Mg3La2YZn6In3 (F222)

Mg3La2YZn6In3 was built from MgLaZn2In (I-4m2) by rearranging the Mg and In atoms into a pattern of space group F222, then replacing 33.3% of the La by Y in an ordered pattern.

Method
Structure relaxed by r2SCAN in the program VASP. Also run on that structure: SOGGA (VASP). Relaxed separately: PBEsol (VASP) and the machine-learned potential MACE-MPA-0.

Computing times, on virtual CPUs of a shared Intel Xeon server
Method | k-points | One run
r2SCAN (VASP) | 5×5×5 | 27 min on 16 CPUs
PBEsol (VASP) | 5×5×5 | 3.4 min on 8 CPUs
SOGGA (VASP) | 5×5×5 | 7.4 min on 2 CPUs
MACE-MPA-0 | n/a | under 1 s on 1 CPU
One run is the wall time to compute the 15-atom cell from scratch, at fixed geometry with those k-points, plus any analysis of its bands, orbitals and charges, which differs between methods.

SOGGA is a GGA for solids, which keeps the gradient expansion to second order. The density of states is a broadened average over interpolated bands, and can be 20% or more from the value at the Fermi level itself.

Structure
The crystal is orthorhombic (F222). Its primitive cell in extended XYZ format, in Å:
15
Lattice="-4.3823 -4.3823 0 -2.1911 -2.1911 5.6846 -8.8105 4.4282 0" pbc="T T T"
Mg -11.013 0.057 2.842
Mg -6.562 -4.393 2.842
Mg -8.788 -2.168 2.842
In -6.596 0.023 2.842
In -8.844 2.27 2.842
In -4.349 -2.224 2.842
Zn -4.382 -4.382 4.5
Zn -8.728 -4.363 4.474
Zn -8.847 0.027 4.474
Zn -6.601 2.274 1.211
Zn -2.191 -2.191 1.185
Zn -6.592 -2.228 1.211
Y 0 0 0
La -4.393 0.011 0
La -8.8 0.035 0

Properties
Method | Formation energy (eV/atom) | Volume per atom (Å³) | Bulk modulus (GPa) | Density of states within 0.4 eV of E_F (states/eV per atom)
r2SCAN | −0.399 | 21.99 | n/a | 0.48
PBEsol | −0.333 | 21.43 | n/a | 0.54
MACE-MPA-0 | −0.337 | 22.38 | 60 | n/a
SOGGA | n/a | n/a | n/a | 0.53

It has no band gap in r2SCAN.

Stability
At 0 K, MACE-MPA-0 finds no imaginary vibration in a supercell of 60 atoms.